Relaxed structures: Ta3Nb5N8

The amount of C in Ta3Nb5N8 was varied, by putting it in place of one N atom (site 1 of 4) in cells of 48 and 16 atoms. In each cell the atoms and the lattice relaxed.

Ta3Nb5N8 (P-6m2), relaxed in r2SCAN:
{"group": "P-6m2", "cell": {"a": 2.962, "c": 22.396}, "sites": [["N", "2g", 0, 0, 0.0626], ["N", "2g", 0, 0, 0.1872], ["N", "2g", 0, 0, 0.3127], ["N", "2g", 0, 0, 0.4376], ["Nb", "1f", "2/3", "1/3", 0.5], ["Nb", "2h", "1/3", "2/3", 0.3753], ["Nb", "2i", "2/3", "1/3", 0.2505], ["Ta", "1e", "2/3", "1/3", 0], ["Ta", "2h", "1/3", "2/3", 0.1254]]}

Ta3Nb5N8 (P-6m2), relaxed in PBEsol:
{"group": "P-6m2", "cell": {"a": 2.953, "c": 22.106}, "sites": [["N", "2g", 0, 0, 0.0627], ["N", "2g", 0, 0, 0.1875], ["N", "2g", 0, 0, 0.3129], ["N", "2g", 0, 0, 0.4377], ["Nb", "1f", "2/3", "1/3", 0.5], ["Nb", "2h", "1/3", "2/3", 0.3754], ["Nb", "2i", "2/3", "1/3", 0.2508], ["Ta", "1e", "2/3", "1/3", 0], ["Ta", "2h", "1/3", "2/3", 0.1257]]}

C substituting for N (site 1 of 4) in Ta3Nb5N8 (P-6m2), 4.17% C, relaxed in r2SCAN:
{"group": "P31m", "cell": {"a": 5.14, "c": 22.332}, "sites": [["C", "1a", 0, 0, 0.9375], ["N", "1a", 0, 0, 0.0628], ["N", "1a", 0, 0, 0.1868], ["N", "1a", 0, 0, 0.3125], ["N", "1a", 0, 0, 0.4376], ["N", "1a", 0, 0, 0.5626], ["N", "1a", 0, 0, 0.6876], ["N", "1a", 0, 0, 0.8126], ["N", "2b", "1/3", "2/3", 0.0626], ["N", "2b", "1/3", "2/3", 0.1868], ["N", "2b", "1/3", "2/3", 0.3125], ["N", "2b", "1/3", "2/3", 0.4376], ["N", "2b", "1/3", "2/3", 0.5626], ["N", "2b", "1/3", "2/3", 0.6876], ["N", "2b", "1/3", "2/3", 0.8128], ["N", "2b", "1/3", "2/3", 0.9375], ["Nb", "3c", 0, 0.3333, 0.3751], ["Nb", "3c", 0, 0.3333, 0.6251], ["Nb", "3c", 0, 0.6665, 0.75], ["Nb", "3c", 0, 0.6667, 0.2502], ["Nb", "3c", 0, 0.6667, 0.5001], ["Ta", "3c", 0, 0.3319, 0.8753], ["Ta", "3c", 0, 0.3335, 0.1249], ["Ta", "3c", 0, 0.6681, 0.9993]]}

C substituting for N (site 1 of 4) in Ta3Nb5N8 (P-6m2), 4.17% C, relaxed in PBEsol:
{"group": "P31m", "cell": {"a": 5.124, "c": 22.063}, "sites": [["C", "1a", 0, 0, 0.9374], ["N", "1a", 0, 0, 0.063], ["N", "1a", 0, 0, 0.1873], ["N", "1a", 0, 0, 0.3127], ["N", "1a", 0, 0, 0.4376], ["N", "1a", 0, 0, 0.5625], ["N", "1a", 0, 0, 0.6873], ["N", "1a", 0, 0, 0.8122], ["N", "2b", "1/3", "2/3", 0.0628], ["N", "2b", "1/3", "2/3", 0.1873], ["N", "2b", "1/3", "2/3", 0.3128], ["N", "2b", "1/3", "2/3", 0.4376], ["N", "2b", "1/3", "2/3", 0.5625], ["N", "2b", "1/3", "2/3", 0.6873], ["N", "2b", "1/3", "2/3", 0.8124], ["N", "2b", "1/3", "2/3", 0.9373], ["Nb", "3c", 0, 0.3333, 0.3753], ["Nb", "3c", 0, 0.3334, 0.6249], ["Nb", "3c", 0, 0.6665, 0.7497], ["Nb", "3c", 0, 0.6666, 0.2505], ["Nb", "3c", 0, "2/3", 0.5001], ["Ta", "3c", 0, 0.3322, 0.875], ["Ta", "3c", 0, 0.3335, 0.1252], ["Ta", "3c", 0, 0.6679, 0.9994]]}

C substituting for N (site 1 of 4) in Ta3Nb5N8 (P-6m2), 12.5% C, relaxed in r2SCAN:
16
Lattice="2.9783 0 0 -1.4891 2.5793 0 0 0 22.2652" pbc="T T T"
N 0 0 1.401
Ta 0 1.72 2.766
N 0 0 4.152
Nb 1.489 0.86 5.564
N 0 0 6.955
Nb 0 1.72 8.35
N 0 0 9.743
Nb 1.489 0.86 11.136
N 0 0 12.528
Nb 0 1.72 13.923
N 0 0 15.317
Nb 1.489 0.86 16.713
N 0 0 18.091
Ta 0 1.72 19.526
C 0 0 20.874
Ta 1.489 0.86 22.215

C substituting for N (site 1 of 4) in Ta3Nb5N8 (P-6m2), 12.5% C, relaxed in PBEsol:
16
Lattice="2.9684 0 0 -1.4842 2.5707 0 0 0 22.002" pbc="T T T"
N 0 0 1.395
Ta 0 1.714 2.746
N 0 0 4.117
Nb 1.484 0.857 5.509
N 0 0 6.881
Nb 0 1.714 8.257
N 0 0 9.629
Nb 1.484 0.857 11.002
N 0 0 12.375
Nb 0 1.714 13.749
N 0 0 15.125
Nb 1.484 0.857 16.502
N 0 0 17.862
Ta 0 1.714 19.283
C 0 0 20.624
Ta 1.484 0.857 21.96
